Computed properties of Co3Pt (Pmmn)

The starting structure is a calculated one from the Alexandria database (agm003264360).

Method
VASP relaxed the cell in PBEsol, with PBE PAW potentials (Co, Pt), a 450 eV cutoff, Gaussian smearing of 0.1 eV. That geometry also served for r2SCAN (GPAW) and MS-B86bl (VASP). A copy was also relaxed with the machine-learned potential PET-OMat-S.

Computing times, on virtual CPUs of a shared Intel Xeon server
Method | k-points | One run
PBEsol (VASP) | 9×7×9 | not given
r2SCAN (GPAW) | 9×7×9 | 7.1 min on 8 CPUs
MS-B86bl (VASP) | 9×7×9 | not given
PET-OMat-S | n/a | under 1 s on 1 CPU
PBEsol+DMFT (w2dynamics) | 8×8×8 | not given
One run is the wall time to compute the 8-atom cell from scratch, at fixed geometry with those k-points, plus any analysis of its bands, orbitals and charges, which differs between methods. DMFT's k-points and times are for primitive cells, which can have fewer atoms, and one run covers its bands and all the iterations of its loop.

MS-B86bl is a meta-GGA “made simple”, meant for molecules on metals. The density of states is a broadened average over interpolated bands, and can be 20% or more from the value at the Fermi level itself. The spins were started parallel, and another order may lie lower.

Properties
Property | Method and value
Formation energy (eV/atom) | PBEsol gives −0.072, PET-OMat-S gives −0.080
Spin moment per atom (μB) | PBEsol gives 1.38, r2SCAN gives 1.49, MS-B86bl gives 1.45
Volume per atom (Å³) | PBEsol gives 11.65, PET-OMat-S gives 12.10
Bulk modulus (GPa) | PET-OMat-S gives 112
Density of states within 0.4 eV of E_F (states/eV per atom) | PBEsol gives 0.89, r2SCAN gives 0.64, MS-B86bl gives 0.70

It has no band gap in PBEsol, and the states at the Fermi level are mainly Co d. The force field EAM disagrees on the bulk modulus, giving 216 GPa. Dynamical mean-field theory (PBEsol+DMFT in w2dynamics; U = 7.3 eV and J = 0.88 eV on Co d) describes the paramagnet at 600 K. Such results depend on U and J. The paramagnet is a Fermi liquid. It has a mass enhancement of 2.3 and unscreened d moments of up to 0.9 μB.

Experiment
A sample of this composition has been made, with a cell that fits Pm-3m (quoted by Okafor et al., 2024).

Stability
At 0 K, PET-OMat-S finds no imaginary vibration in a supercell of 64 atoms.

Structure
{"space_group": "Pmmn (No. 59, origin choice 1)", "abc_angstrom": [4.093, 5.125, 4.444], "angles": [90, 90, 90], "sites": [["Co", "2a", 0, 0, 0.8149], ["Co", "4e", 0, 0.2519, 0.3407], ["Pt", "2b", 0.5, 0, 0.1622]]}